Relaxed structures from a DFT study of N on O's site in SnO2 (P42/mnm)

They can include metastable forms, forms that only their symmetry keeps from distorting, and reference structures, such as a clean host or a free molecule. Many lattices were held, and may come from another functional.

A supercell with the defect (1 N, 47 O and 24 Sn atoms, charge -1), relaxed in r2SCAN:
72
Lattice="9.5296 0 0 0 9.5296 0 0 0 9.6208" pbc="T T T"
Sn 0.035 0.035 0
Sn 4.753 0.012 0
N 1.453 1.453 0
O 6.22 1.464 0
O 3.343 3.342 0
O 8.076 3.303 0
Sn 0.013 4.752 0
Sn 4.771 4.77 0
O 1.464 6.219 0
O 6.227 6.227 0
O 3.303 8.075 0
O 8.088 8.088 0
O 3.888 0.936 1.625
O 8.552 0.889 1.634
Sn 2.351 2.349 1.571
Sn 7.148 2.376 1.606
O 0.937 3.885 1.625
O 5.71 3.851 1.609
O 3.851 5.71 1.608
O 8.6 5.694 1.599
Sn 2.377 7.148 1.606
Sn 7.158 7.157 1.6
O 0.888 8.551 1.634
O 5.695 8.599 1.6
Sn 4.775 0.001 3.208
O 1.448 1.447 3.23
O 6.221 1.467 3.219
O 3.295 3.295 3.191
O 8.075 3.313 3.209
Sn 0.002 4.773 3.207
Sn 4.753 4.753 3.202
O 1.468 6.219 3.219
O 6.215 6.215 3.202
O 3.313 8.075 3.209
O 8.062 8.062 3.223
Sn 9.523 9.523 3.21
O 3.845 0.923 4.81
O 8.591 0.916 4.81
Sn 2.38 2.379 4.81
Sn 7.154 2.388 4.81
O 0.924 3.844 4.81
O 5.685 3.839 4.81
O 3.839 5.685 4.81
O 8.599 5.687 4.81
Sn 7.131 7.131 4.81
Sn 2.388 7.154 4.81
O 0.916 8.59 4.811
O 5.688 8.599 4.811
Sn 4.774 0.002 6.413
O 1.448 1.447 6.391
O 6.22 1.468 6.402
O 3.295 3.295 6.43
O 8.076 3.313 6.412
Sn 0.002 4.774 6.413
Sn 4.753 4.753 6.419
O 1.467 6.22 6.401
O 6.215 6.215 6.418
O 3.313 8.075 6.412
O 8.062 8.061 6.398
Sn 9.523 9.523 6.411
O 3.886 0.936 7.996
O 8.551 0.888 7.986
Sn 7.148 2.376 8.014
O 0.937 3.887 7.996
O 5.71 3.851 8.012
O 3.851 5.71 8.012
O 8.6 5.694 8.021
Sn 2.377 7.148 8.014
Sn 7.158 7.158 8.021
O 0.889 8.552 7.987
O 5.695 8.599 8.022
Sn 2.349 2.35 8.05

A supercell with the defect (1 N, 127 O and 64 Sn atoms, charge -1), relaxed in r2SCAN:
192
Lattice="-9.5296 -9.5296 0 9.5296 -9.5296 0 0 -9.5296 12.8278" pbc="T T T"
O -1.462 -15.755 0
Sn 0.011 -14.309 0
O -3.311 -12.841 0
O 1.452 -12.823 0
O -6.225 -10.991 0
O -1.455 -10.984 0
O 3.305 -10.979 0
Sn -9.494 -9.495 0
Sn -4.779 -9.518 0
Sn 0 -9.53 0
Sn 4.766 -9.528 0
N -8.076 -8.077 0
O -3.293 -8.078 0
O 1.458 -8.072 0
O 6.205 -8.061 0
O -6.185 -6.186 0
O -1.449 -6.224 0
O 3.306 -6.222 0
Sn -4.758 -4.758 0
Sn 0.001 -4.764 0
Sn 4.765 -4.765 0
O -3.299 -3.299 0
O 1.469 -3.325 0
O -1.444 -1.444 0
O -0.982 -18.173 1.635
Sn -2.382 -16.683 1.606
Sn 2.351 -16.707 1.567
O -3.842 -15.221 1.606
O 0.937 -15.168 1.626
O -5.691 -13.371 1.606
O -0.935 -13.364 1.598
O 3.853 -13.346 1.608
Sn -7.154 -11.911 1.606
Sn -2.384 -11.913 1.601
Sn 2.382 -11.912 1.604
Sn 7.159 -11.9 1.602
O -8.644 -10.513 1.635
O -3.835 -10.465 1.598
O 5.689 -10.451 1.606
O 0.928 -10.45 1.605
O -5.639 -8.593 1.626
O -0.92 -8.601 1.605
O 3.836 -8.604 1.605
Sn -2.382 -7.147 1.604
Sn 2.382 -7.147 1.605
O -3.817 -5.676 1.607
O 0.924 -5.694 1.605
O -0.921 -3.84 1.606
Sn -0.006 -19.065 3.209
O -3.328 -17.589 3.216
O 1.447 -17.612 3.229
O 3.298 -15.761 3.185
O -1.463 -15.746 3.211
Sn -4.766 -14.295 3.208
Sn -0.004 -14.283 3.206
Sn 4.756 -14.303 3.198
O -8.059 -12.858 3.216
O -3.309 -12.838 3.211
O 1.45 -12.818 3.214
O 6.219 -12.84 3.204
O -6.217 -10.992 3.211
O -1.457 -10.986 3.209
O 3.305 -10.979 3.209
O 8.064 -10.995 3.223
Sn -4.754 -9.533 3.206
Sn 0 -9.53 3.208
Sn 4.764 -9.528 3.209
O -3.288 -8.079 3.213
O 1.457 -8.073 3.21
O -1.45 -6.224 3.209
O 3.306 -6.223 3.212
Sn 0.001 -4.765 3.209
O 0.918 -19.996 4.817
O -0.936 -18.14 4.817
O 3.846 -18.134 4.811
Sn -2.383 -16.676 4.81
Sn 2.382 -16.677 4.795
O -3.842 -15.219 4.815
O 0.925 -15.213 4.81
O 5.687 -15.222 4.807
O -5.69 -13.371 4.815
O -0.927 -13.367 4.814
O 3.837 -13.371 4.807
O 8.604 -13.374 4.814
Sn -7.147 -11.913 4.81
Sn -2.383 -11.913 4.811
Sn 2.384 -11.909 4.811
Sn 7.139 -11.92 4.81
O -3.838 -10.457 4.813
O 0.926 -10.452 4.813
O 5.685 -10.456 4.814
O -0.922 -8.603 4.813
O 3.835 -8.605 4.814
Sn -2.379 -7.145 4.811
Sn 2.38 -7.149 4.817
O 0.924 -5.695 4.814
O -1.461 -20.52 6.414
Sn -4.766 -19.056 6.416
Sn -0.002 -19.061 6.412
Sn 4.764 -19.056 6.412
O -3.308 -17.6 6.415
O 1.457 -17.603 6.409
O -6.224 -15.754 6.421
O 3.305 -15.754 6.407
O -1.458 -15.749 6.413
O 8.071 -15.749 6.415
Sn -9.526 -14.295 6.416
Sn -4.768 -14.298 6.418
Sn 0.003 -14.295 6.412
Sn 4.761 -14.298 6.409
O -8.07 -12.838 6.415
O -3.311 -12.841 6.413
O 1.46 -12.838 6.412
O 6.218 -12.841 6.414
O -6.22 -10.987 6.413
O -1.461 -10.99 6.414
O 3.309 -10.987 6.415
Sn -0.001 -9.531 6.416
O -3.308 -8.07 6.412
O 1.457 -8.073 6.419
O -0.927 -22.896 8.014
Sn -2.383 -21.443 8.017
Sn 2.384 -21.438 8.017
O -3.837 -19.987 8.014
O 0.926 -19.982 8.015
O -5.683 -18.134 8.017
O -0.922 -18.133 8.015
O 3.835 -18.135 8.014
Sn -7.148 -16.677 8.033
Sn -2.379 -16.675 8.017
Sn 2.38 -16.679 8.011
Sn 7.146 -16.677 8.017
O -8.604 -15.213 8.017
O -3.842 -15.222 8.021
O 0.924 -15.224 8.014
O 5.687 -15.22 8.013
O -5.692 -13.371 8.021
O -0.925 -13.374 8.013
O 3.84 -13.371 8.013
Sn -2.39 -11.92 8.018
Sn 2.383 -11.913 8.017
O -3.845 -10.456 8.013
O 0.918 -10.466 8.011
O -0.936 -8.611 8.011
Sn -0.004 -23.813 9.622
O -3.309 -22.368 9.617
O 1.45 -22.348 9.614
O -1.457 -20.516 9.619
O 3.305 -20.508 9.619
Sn -4.754 -19.063 9.622
Sn -0.001 -19.06 9.619
Sn 4.764 -19.058 9.619
O -8.082 -17.612 9.599
O -3.288 -17.609 9.614
O 1.457 -17.602 9.618
O 6.202 -17.589 9.612
O -6.232 -15.761 9.642
O -1.45 -15.753 9.619
O 3.306 -15.753 9.616
O 8.066 -15.746 9.617
Sn -4.774 -14.303 9.629
Sn 0.001 -14.295 9.619
Sn 4.764 -14.295 9.619
O 1.471 -12.858 9.612
O -3.31 -12.84 9.624
O -1.466 -10.994 9.605
O 3.313 -10.992 9.617
Sn -0.005 -9.535 9.619
O 0.936 -24.698 11.202
O -0.935 -22.894 11.23
O 3.853 -22.876 11.22
Sn -2.384 -21.443 11.227
Sn 2.382 -21.441 11.224
O -3.835 -19.994 11.23
O 0.928 -19.979 11.223
O 5.689 -19.981 11.222
O 8.548 -18.172 11.193
O -5.638 -18.122 11.201
O -0.92 -18.131 11.223
O 3.836 -18.134 11.223
Sn -2.382 -16.676 11.224
Sn 2.382 -16.677 11.222
Sn 7.148 -16.683 11.222
O -3.817 -15.206 11.22
O 0.925 -15.224 11.223
O 5.688 -15.222 11.222
O -0.921 -13.369 11.222
O 3.838 -13.371 11.222
Sn -2.371 -11.9 11.226
Sn 2.376 -11.911 11.222
O 0.886 -10.513 11.193
Sn -7.178 -16.708 11.26

A supercell with the defect (1 N, 47 O and 24 Sn atoms, charge -1), relaxed in HSE06:
72
Lattice="9.5124 0 0 0 9.5124 0 0 0 9.5805" pbc="T T T"
Sn 0.038 0.038 0
Sn 4.743 0.011 0
N 1.451 1.451 0
O 6.209 1.462 0
O 3.335 3.335 0
O 8.058 3.296 0
Sn 0.011 4.744 0
Sn 4.76 4.76 0
O 1.462 6.209 0
O 6.216 6.216 0
O 3.296 8.059 0
O 8.073 8.073 0
O 3.88 0.931 1.618
O 8.539 0.889 1.628
Sn 2.344 2.343 1.563
Sn 7.135 2.372 1.6
O 5.697 3.844 1.602
O 0.93 3.879 1.617
O 3.844 5.698 1.602
O 8.584 5.684 1.593
Sn 2.372 7.135 1.6
Sn 7.145 7.145 1.593
O 0.888 8.538 1.628
O 5.683 8.584 1.593
Sn 4.765 0.001 3.194
O 1.445 1.445 3.217
O 6.21 1.464 3.205
O 3.287 3.287 3.176
O 8.058 3.306 3.196
Sn 4.743 4.743 3.188
Sn 0.001 4.765 3.194
O 1.464 6.21 3.205
O 6.204 6.204 3.189
O 8.045 8.046 3.209
O 3.306 8.058 3.196
Sn 9.505 9.506 3.196
O 3.839 0.921 4.79
O 8.575 0.913 4.79
Sn 2.375 2.375 4.79
Sn 7.14 2.383 4.79
O 0.92 3.839 4.79
O 5.672 3.831 4.79
O 3.831 5.672 4.79
O 8.584 5.676 4.79
Sn 2.382 7.14 4.79
Sn 7.117 7.117 4.79
O 0.913 8.576 4.79
O 5.675 8.584 4.791
Sn 4.764 0.001 6.387
O 1.445 1.445 6.363
O 6.209 1.465 6.375
O 3.287 3.287 6.404
O 8.058 3.306 6.385
Sn 4.743 4.743 6.392
Sn 0.001 4.765 6.386
O 1.464 6.21 6.375
O 6.204 6.205 6.391
O 8.046 8.046 6.372
O 3.306 8.058 6.385
Sn 9.505 9.506 6.384
O 3.879 0.93 7.963
O 8.538 0.888 7.953
Sn 2.343 2.344 8.017
Sn 7.135 2.372 7.981
O 5.698 3.844 7.978
O 0.931 3.88 7.963
O 3.843 5.698 7.978
O 8.584 5.684 7.988
Sn 2.372 7.135 7.981
Sn 7.145 7.145 7.988
O 0.889 8.539 7.953
O 5.683 8.584 7.988

A supercell with the defect (1 N, 47 O and 24 Sn atoms, charge -1), relaxed in PBEsol:
72
Lattice="9.5435 0 0 0 9.5435 0 0 0 9.6478" pbc="T T T"
Sn 0.036 0.036 0
Sn 4.759 0.011 0
N 1.457 1.457 0
O 6.229 1.468 0
O 3.344 3.344 0
O 8.086 3.303 0
Sn 0.011 4.759 0
Sn 4.776 4.776 0
O 1.467 6.229 0
O 6.237 6.237 0
O 3.303 8.086 0
O 8.098 8.098 0
O 3.894 0.936 1.629
O 8.567 0.888 1.637
Sn 2.354 2.351 1.576
Sn 7.158 2.379 1.611
O 0.934 3.89 1.628
O 5.717 3.859 1.613
O 3.859 5.718 1.613
O 8.613 5.7 1.604
Sn 2.379 7.158 1.611
Sn 7.168 7.168 1.604
O 0.886 8.564 1.637
O 5.7 8.612 1.604
Sn 4.781 0.001 3.217
O 1.451 1.451 3.237
O 6.231 1.47 3.228
O 3.297 3.298 3.199
O 8.084 3.315 3.218
Sn 0.001 4.78 3.216
Sn 4.759 4.759 3.211
O 1.472 6.229 3.228
O 6.226 6.226 3.211
O 3.315 8.085 3.217
O 8.071 8.072 3.232
Sn 9.537 9.537 3.219
O 3.851 0.923 4.824
O 8.604 0.915 4.824
Sn 2.383 2.383 4.824
Sn 7.164 2.392 4.824
O 5.69 3.845 4.824
O 0.923 3.851 4.824
O 3.845 5.69 4.824
O 8.612 5.693 4.823
Sn 7.14 7.14 4.824
Sn 2.392 7.164 4.824
O 0.915 8.604 4.824
O 5.693 8.613 4.825
Sn 4.78 0.002 6.432
O 1.451 1.452 6.41
O 6.229 1.472 6.42
O 3.297 3.297 6.449
O 8.085 3.315 6.431
Sn 0.001 4.781 6.431
Sn 4.759 4.759 6.437
O 1.47 6.231 6.42
O 6.225 6.226 6.436
O 3.315 8.084 6.43
O 8.072 8.071 6.416
Sn 9.536 9.537 6.428
O 3.889 0.934 8.02
O 8.564 0.886 8.011
Sn 7.158 2.379 8.037
O 0.936 3.894 8.019
O 5.717 3.859 8.035
O 3.858 5.717 8.035
O 8.612 5.7 8.044
Sn 2.379 7.158 8.037
Sn 7.168 7.168 8.044
O 0.888 8.567 8.011
O 5.7 8.613 8.044
Sn 2.351 2.354 8.072
